Relaxed structures: GaAl2PAs2

In GaAl2PAs2, a fraction x of the As atoms was replaced by Sb. Every composition used one cell of 12 atoms with 4 of these sites, and the atoms and the lattice relaxed.

GaAl2PAs2 (started in Cm), relaxed in r2SCAN+rVV10:
12
Lattice="-2.3823 3.9546 5.0558 -2.3823 -3.9546 5.0558 6.5558 1.9773 0.0021" pbc="T T T"
Ga 0.031 0 0.048
Al 3.521 -0.001 1.693
P 1.188 0 2.111
Al 0.623 1.977 3.317
As -1.778 -1.977 3.793
As -1.778 1.978 3.793
Ga -2.351 0 5.104
As 1.784 -1.978 5.473
As 1.784 1.977 5.473
Al 1.138 -0.001 6.748
P -1.194 0 7.167
Al -1.759 1.977 8.373

Ga2Al4P2SbAs3 (P1), relaxed in PBEsol:
12
Lattice="-2.4159 4.0148 5.1274 -2.4162 -4.0154 5.1277 6.6532 2.0078 0.0042" pbc="T T T"
P 1.189 0.006 2.139
Al 0.632 2.003 3.363
Sb -1.804 -2.01 3.835
As -1.803 2.005 3.856
Ga -2.406 0.078 5.242
Ga -2.412 3.932 5.232
As 1.791 2.002 5.543
As 1.82 -2 5.558
Al 1.068 4.023 6.727
Al 1.164 -0.005 6.851
P -1.181 -0.004 7.286
Al -1.645 2.014 8.48

GaAl2PSbAs (P1), relaxed in PBEsol:
12
Lattice="-2.4442 4.0664 5.1879 -2.4458 -4.0724 5.1919 6.7431 2.036 0.0079" pbc="T T T"
Al 3.483 0.108 1.684
P 1.16 0.002 2.147
Al 0.576 2.035 3.304
Sb -1.814 -2.037 3.889
As -1.824 2.029 3.905
Ga -2.291 0.086 5.312
Ga -2.451 3.978 5.273
As 1.843 -2.031 5.613
Sb 1.842 2.025 5.618
Al 1.171 -0.109 7.003
P -1.171 -0.009 7.393
Al -1.67 2.032 8.574

GaAl2PSbAs (P1), relaxed in r2SCAN+rVV10:
12
Lattice="-2.4435 4.0629 5.1863 -2.4447 -4.0691 5.1906 6.7392 2.034 0.0072" pbc="T T T"
Al 3.485 0.108 1.685
P 1.163 0 2.147
Al 0.573 2.033 3.302
Sb -1.812 -2.035 3.89
As -1.823 2.027 3.901
Ga -2.294 0.087 5.308
Ga -2.452 3.974 5.272
As 1.839 -2.03 5.613
Sb 1.837 2.024 5.614
Al 1.171 -0.108 7
P -1.17 -0.008 7.389
Al -1.67 2.03 8.575

Ga2Al4P2Sb3As (P1), relaxed in PBEsol:
12
Lattice="-2.4798 4.1228 5.2641 -2.4793 -4.1236 5.2649 6.8309 2.0613 0.0056" pbc="T T T"
Ga 0.122 0.008 0.185
P 1.276 0.002 2.233
Al 0.776 2.059 3.431
Sb -1.853 -2.063 3.951
Sb -1.84 2.065 3.955
Ga -2.513 -0.006 5.418
Sb 1.867 -2.064 5.702
As 1.839 2.058 5.678
Al 1.067 0.099 6.974
Al 1.098 4.018 6.978
P -1.269 -0.001 7.456
Al -1.763 2.065 8.602
